WNb2Mo3 (Cmmm)

This crystal was built from TaNb2Mo3 (Cmmm; itself made from NbMo by substitution) by replacing Ta by W.

Method
We optimised the atoms and lattice with plane-wave r2SCAN in our DFT code, keeping the symmetry. For comparison we relaxed it with the hybrid HSE06 (our DFT code).

Computing times, on virtual CPUs of a shared AMD EPYC server
Method | k-points | One run
r2SCAN (our DFT code) | 15×15×3 | 63 s on 1 CPU
mBEEF (VASP) | 15×15×3 | not given
r2SCAN+D3(BJ)+SOC (our DFT code) | 15×15×3 | 95 s on 6 CPUs
HSE06 (our DFT code) | 12×12×3 | 41 s on 6 CPUs
HSEsol (our DFT code) | 12×12×3 | 57 s on 6 CPUs
One run is the wall time to compute the 6-atom cell from scratch, at fixed geometry with those k-points, plus any analysis of its bands, orbitals and charges, which differs between methods.

The plasma energy is the unscreened one, from the bands' slopes on the Fermi surface, which was sampled on a fine grid of its own, and not on the k-mesh. It is not the plasmon's energy, which is shifted by transitions between bands. Among metals that have been measured, Drude fits to optical data mostly come within 10% of such values for simple and noble metals. They are up to about 40% lower for transition metals and their compounds, and lower still for strongly correlated ones. The mean over directions is a root mean square. Spin-orbit coupling can matter with W: in tests on metals with 5d elements, it lowered the plasma energy by 5% typically and 17% at most. The resistivity is only the part that phonons cause in a perfect, ordered crystal, by the Boltzmann equation with harmonic phonons and no thermal expansion. In tests, half of 74 compounds measured 1.1 to 2 times r2SCAN's value, or 1.2 to 2.1 times PBEsol's, in part from their defects. A quarter measured more, carbides often several times as much, and a few about a third less than was computed. Spin-orbit coupling is left out, and can matter with W: in tests with Ta, W, Re, Ir and Pt, leaving it out put the resistivity 4 to 36% low. The mean over directions is the inverse of the mean conductivity, and is near a polycrystal's value. HSE06 tends to make a metal's bands too wide and its moments too large, so a GGA is often nearer to measurement.

Structure
data_WNb2Mo3
_symmetry_space_group_name_H-M 'Cmmm'
_symmetry_Int_Tables_number 65
_cell_length_a 3.195
_cell_length_b 4.539
_cell_length_c 13.544
_cell_angle_alpha 90
_cell_angle_beta 90
_cell_angle_gamma 90
loop_
_atom_site_label
_atom_site_fract_x
_atom_site_fract_y
_atom_site_fract_z
Nb1 0 0.5 0.1685
Mo1 0 0 0.3383
Mo2 0 0 0
W1 0 0.5 0.5

Stability
At 0 K, r2SCAN finds no imaginary vibration in a supercell of 300 atoms.

Properties
Property | r2SCAN | HSE06
Formation energy (eV/atom) | −0.066 | −0.066
Volume per atom (Å³) | 16.37 | 16.16
Resistivity from phonons at 300 K (mean over directions), in μΩ cm | 5.9 | n/a
Drude plasma energy (mean over directions), in eV | 7.18 | n/a

It has no band gap in r2SCAN, and the states at the Fermi level are mainly Mo d and Nb d. It has none in HSE06 or HSEsol either.